Relaxed structures: SrCaO2

In SrCaO2 at 4 GPa, every Ca atom was replaced by Mg, Ba or Pb. Each began in the structure of SrCaO2, and the atoms and the lattice relaxed at 4 GPa within its symmetry.

SrMgO2 (R-3m), at 4 GPa, relaxed in PBE:
{"group": "R-3m", "cell": {"a": 3.308, "c": 16.377}, "sites": [["Mg", "3b", 0, 0, 0.5], ["O", "6c", 0, 0, 0.2374], ["Sr", "3a", 0, 0, 0]]}

SrBaO2 (R-3m), at 4 GPa, relaxed in PBE:
{"group": "R-3m", "cell": {"a": 3.74, "c": 18.438}, "sites": [["Ba", "3b", 0, 0, 0.5], ["O", "6c", 0, 0, 0.2552], ["Sr", "3a", 0, 0, 0]]}

SrPbO2 (R-3m), at 4 GPa, relaxed in PBE:
{"group": "R-3m", "cell": {"a": 3.645, "c": 17.904}, "sites": [["O", "6c", 0, 0, 0.255], ["Pb", "3b", 0, 0, 0.5], ["Sr", "3a", 0, 0, 0]]}
